Relaxed structures: Ga4N2PAs

One point defect at a time was put into Ga4N2PAs: N-on-P antisite; As interstitial. The perfect cell has 32 atoms. Its lattice was held, and the atoms relaxed.

A neutral N-on-P antisite in Ga4N2PAs (Cm), 32-atom cell, relaxed in r2SCAN:
32
Lattice="0 7.0786 0 2.8672 3.5393 -5.4558 -10.4759 -3.5393 -5.5017" pbc="T T T"
Ga -7.915 1.77 -9.919
Ga -7.844 5.309 -9.914
N -6.165 1.77 -9.036
N -6.079 5.309 -9.021
Ga -6.122 0.016 -7.885
Ga -6.122 3.523 -7.885
Ga -2.61 5.309 -7.432
Ga -9.201 0.042 -7.178
Ga -2.621 1.77 -7.204
Ga -9.201 3.497 -7.178
As -4.015 3.554 -6.746
As -4.015 7.064 -6.746
N -0.923 5.309 -6.348
N -0.899 8.848 -6.276
N -7.478 0.028 -6.235
N -7.478 3.511 -6.235
Ga -7.538 -1.77 -5.086
Ga -0.931 3.536 -5.128
Ga -0.931 7.082 -5.128
Ga -7.295 1.77 -4.995
Ga -4.253 0.164 -4.411
Ga -4.253 3.375 -4.411
N -5.357 1.77 -3.968
P 1.229 3.526 -3.964
P -5.438 5.309 -4.001
P 1.229 7.092 -3.964
N -2.441 0.04 -3.57
N -2.441 3.499 -3.57
Ga -2.427 5.309 -2.452
Ga -2.341 1.77 -2.405
As -0.168 1.77 -1.283
As -0.255 5.309 -1.292

A neutral N-on-P antisite in Ga4N2PAs (Cm), 32-atom cell, relaxed in PBEsol:
32
Lattice="0 7.0507 0 2.8576 3.5253 -5.4381 -10.4975 -3.5253 -5.5137" pbc="T T T"
Ga -7.943 1.763 -9.912
Ga -7.862 5.288 -9.908
N -6.191 1.763 -9.033
N -6.098 5.288 -9.016
Ga -6.152 0.016 -7.887
Ga -6.152 3.51 -7.887
Ga -2.619 5.288 -7.422
Ga -9.209 0.048 -7.173
Ga -2.629 1.763 -7.191
Ga -9.209 3.477 -7.173
As -4.041 3.541 -6.744
As -4.041 7.035 -6.744
N -0.935 5.288 -6.334
N -0.907 8.813 -6.263
N -7.489 0.029 -6.232
N -7.489 3.496 -6.232
Ga -7.559 -1.763 -5.093
Ga -0.953 3.524 -5.123
Ga -0.953 7.052 -5.123
Ga -7.305 1.763 -4.995
Ga -4.265 0.165 -4.41
Ga -4.265 3.36 -4.41
N -5.374 1.763 -3.972
P 1.212 3.508 -3.952
P -5.456 5.288 -4.006
P 1.212 7.068 -3.952
N -2.45 0.038 -3.571
N -2.45 3.487 -3.571
Ga -2.45 5.288 -2.464
Ga -2.353 1.763 -2.409
As -0.173 1.763 -1.289
As -0.272 5.288 -1.298

A neutral As interstitial in Ga4N2PAs (Cm), 32-atom cell, relaxed in r2SCAN:
33
Lattice="0 7.0786 0 2.8672 3.5393 -5.4558 -10.4759 -3.5393 -5.5017" pbc="T T T"
Ga -7.67 5.359 -9.966
Ga -7.705 1.575 -9.883
N -6.02 5.231 -8.942
N -6.087 1.752 -8.818
Ga -6.08 3.521 -7.975
Ga -6.088 -0.113 -7.717
N -7.742 3.808 -7.244
Ga -9.166 -0.165 -7.068
Ga -2.536 1.807 -6.989
Ga -2.569 5.168 -6.941
As -3.932 7.038 -6.629
As -4.122 3.476 -6.548
N -7.475 -0.139 -6.091
N -0.84 5.201 -6.108
N -0.817 8.842 -6.12
P -7.974 3.491 -5.663
Ga -0.822 7.021 -5.06
Ga -7.451 1.456 -4.883
Ga -0.781 3.481 -4.936
Ga -7.437 -1.639 -4.696
P 1.446 7.013 -4.625
Ga -3.886 -0.068 -4.304
Ga -4.045 3.541 -4.232
As -5.335 1.662 -3.787
P 1.361 3.438 -3.835
P -5.304 5.353 -3.766
N -2.283 3.498 -3.426
N -2.165 7.016 -3.448
Ga 1.037 7.06 -2.467
Ga -2.321 1.737 -2.282
Ga -2.246 5.246 -2.269
As -0.033 5.312 -1.361
As -0.178 1.585 -1.287
